Relaxed structures: MgZn3O4

Biaxial strain was applied to MgZn3O4 in the (001) plane. Positive strain is tensile. The atoms and the rest of the lattice relaxed, so that the only stress is the imposed one.

MgZn3O4 (I-42m), -1.5% biaxial strain in the (001) plane, relaxed in PBEsol (Quantum ESPRESSO):
{"group": "I-42m", "cell": {"a": 4.486, "c": 9.309}, "sites": [["Mg", "2a", 0, 0, 0], ["O", "8i", 0.2492, 0.2492, 0.1245], ["Zn", "2b", 0, 0, 0.5], ["Zn", "4d", 0, 0.5, 0.25]]}

MgZn3O4 (I-42m), +1.5% biaxial strain in the (001) plane, relaxed in PBEsol (Quantum ESPRESSO):
{"group": "I-42m", "cell": {"a": 4.622, "c": 8.885}, "sites": [["Mg", "2a", 0, 0, 0], ["O", "8i", 0.2494, 0.2494, 0.1246], ["Zn", "2b", 0, 0, 0.5], ["Zn", "4d", 0, 0.5, 0.25]]}

MgZn3O4 (I-42m), +3% biaxial strain in the (001) plane, relaxed in PBEsol (Quantum ESPRESSO):
{"group": "I-42m", "cell": {"a": 4.691, "c": 8.655}, "sites": [["Mg", "2a", 0, 0, 0], ["O", "8i", 0.2495, 0.2495, 0.1246], ["Zn", "2b", 0, 0, 0.5], ["Zn", "4d", 0, 0.5, 0.25]]}

MgZn3O4 (I-42m), +3% biaxial strain in the (001) plane, other dimensions held, relaxed in PBEsol (Quantum ESPRESSO):
{"group": "I-42m", "cell": {"a": 4.691, "c": 9.104}, "sites": [["Mg", "2a", 0, 0, 0], ["O", "8i", 0.2499, 0.2499, 0.1248], ["Zn", "2b", 0, 0, 0.5], ["Zn", "4d", 0, 0.5, 0.25]]}
